Relaxed structures: Sr2Pt3Sn

One point defect at a time was put into Sr2Pt3Sn: Sr vacancy; Pt interstitial; H interstitial. The perfect cell has 24 atoms. Its lattice was held, and the atoms relaxed.

A neutral Sr vacancy in Sr2Pt3Sn (R-3m), 24-atom cell, relaxed in r2SCAN:
{"group": "R3m", "cell": {"a": 11.602, "c": 13.222}, "sites": [["Pt", "9b", 0.0822, 0.1644, 0.1685], ["Pt", "9b", 0.1622, 0.0811, 0.8371], ["Pt", "18c", 0.002, 0.2657, 0.5049], ["Sn", "3a", 0, 0, 0.0037], ["Sn", "9b", 0.1674, 0.3348, 0.3369], ["Sr", "3a", 0, 0, 0.5267], ["Sr", "9b", 0.0091, 0.5046, 0.3781], ["Sr", "9b", 0.1746, 0.3492, 0.9668]]}

A neutral Sr vacancy in Sr2Pt3Sn (R-3m), 24-atom cell, relaxed in PBEsol:
{"group": "R3m", "cell": {"a": 11.461, "c": 13.192}, "sites": [["Pt", "9b", 0.0824, 0.1647, 0.1674], ["Pt", "9b", 0.1627, 0.0814, 0.8358], ["Pt", "18c", 0.0015, 0.2636, 0.5044], ["Sn", "3a", 0, 0, 0.0023], ["Sn", "9b", 0.1669, 0.3337, 0.3367], ["Sr", "3a", 0, 0, 0.5417], ["Sr", "9b", 0.0074, 0.5037, 0.3786], ["Sr", "9b", 0.1748, 0.3495, 0.9654]]}

A neutral Pt interstitial in Sr2Pt3Sn (R-3m), 24-atom cell, relaxed in r2SCAN:
25
Lattice="0 6.6982 4.4073 -5.8008 -3.3491 4.4073 5.8008 -3.3491 4.4073" pbc="T T T"
Pt -0.012 -1.475 2.373
Sr -0.114 3.401 3.112
Sr 2.884 -1.72 3.791
Sr -2.911 -1.683 3.951
Sn 2.786 1.727 4.402
Sr -0.025 0.06 4.974
Pt 0.64 2.965 5.562
Pt 2.895 -0.139 6.427
Pt -4.325 -2.517 6.524
Pt -1.484 -2.506 6.529
Pt 4.321 -2.521 6.538
Pt -2.894 -0.04 6.524
Pt 1.421 -2.521 6.552
Pt -1.641 2.402 6.781
Pt 2.048 2.155 7.463
Sr 0.02 0.017 8.197
Sn 0.02 3.324 8.747
Sn 2.885 -1.694 8.753
Sr -0.063 -3.326 9.02
Sr -2.977 1.645 9.382
Sr 3.149 1.517 9.785
Pt -1.343 -0.783 10.834
Pt 1.432 -0.827 10.945
Pt -0.018 1.684 10.959
Sn -0.003 0.003 13.161

A neutral Pt interstitial in Sr2Pt3Sn (R-3m), 24-atom cell, relaxed in PBEsol:
25
Lattice="0 6.6168 4.3974 -5.7303 -3.3084 4.3974 5.7303 -3.3084 4.3974" pbc="T T T"
Pt -0.02 -1.466 2.39
Sr -0.104 3.355 3.076
Sr 2.857 -1.691 3.781
Sr -2.881 -1.658 3.926
Sn 2.755 1.704 4.382
Sr -0.022 0.054 4.983
Pt 0.612 2.941 5.51
Pt 2.864 -0.126 6.414
Pt -4.28 -2.487 6.51
Pt -1.467 -2.475 6.523
Pt 1.421 -2.496 6.539
Pt 4.269 -2.495 6.522
Pt -2.863 -0.032 6.51
Pt -1.618 2.385 6.788
Pt 1.989 2.146 7.429
Sr 0.016 0.006 8.178
Sn 2.871 -1.659 8.739
Sn 0.008 3.29 8.755
Sr -0.048 -3.294 9
Sr -2.935 1.626 9.38
Sr 3.113 1.499 9.74
Pt -1.335 -0.783 10.812
Pt 1.417 -0.815 10.918
Pt -0.004 1.652 10.937
Sn -0.004 -0.022 13.136

A neutral H interstitial in Sr2Pt3Sn (R-3m), 24-atom cell, relaxed in r2SCAN:
25
Lattice="0 6.6982 4.4073 -5.8008 -3.3491 4.4073 5.8008 -3.3491 4.4073" pbc="T T T"
Pt -0.071 -1.636 2.165
Pt 1.381 0.879 2.165
Sr -2.978 -1.656 3.797
Sr 2.826 -1.632 3.802
Sr -0.055 3.407 3.797
Sn 5.735 -3.311 4.368
Sr -0.135 0.078 4.891
H 1.692 -0.977 6.05
Pt 1.321 -2.591 6.578
Pt -1.543 -2.489 6.562
Pt 4.301 -2.483 6.583
Pt -2.96 0.05 6.558
Pt 2.905 0.151 6.578
Pt -1.523 2.538 6.558
Pt 1.384 2.581 6.562
Sr -0.063 0.036 8.174
Sn 2.827 -1.632 8.746
Sn -2.968 -1.604 8.752
Sn -0.095 3.372 8.752
Sr -0.061 -3.313 9.368
Sr -2.968 1.714 9.36
Sr 2.838 1.71 9.368
Pt -1.503 -0.782 10.986
Pt 1.389 -0.802 10.97
Pt -0.074 1.693 10.986

A neutral H interstitial in Sr2Pt3Sn (R-3m), 24-atom cell, relaxed in PBEsol:
25
Lattice="0 6.6168 4.3974 -5.7303 -3.3084 4.3974 5.7303 -3.3084 4.3974" pbc="T T T"
Pt -0.071 -1.615 2.162
Pt 1.363 0.869 2.162
Sr -2.941 -1.637 3.782
Sr 2.795 -1.614 3.771
Sr -0.053 3.366 3.782
Sn 5.663 -3.269 4.364
Sr -0.14 0.081 4.889
H 1.685 -0.973 5.972
Pt -1.521 -2.456 6.55
Pt -2.927 0.047 6.546
Pt -1.504 2.511 6.546
Pt 1.366 2.546 6.55
Pt 1.315 -2.555 6.572
Pt 4.244 -2.45 6.571
Pt 2.871 0.139 6.572
Sr -0.065 0.037 8.148
Sn -2.932 -1.59 8.739
Sn 2.787 -1.609 8.734
Sn -0.09 3.334 8.739
Sr -2.933 1.693 9.342
Sr -0.062 -3.273 9.358
Sr 2.803 1.69 9.358
Pt 1.369 -0.79 10.95
Pt -1.487 -0.772 10.963
Pt -0.075 1.674 10.963
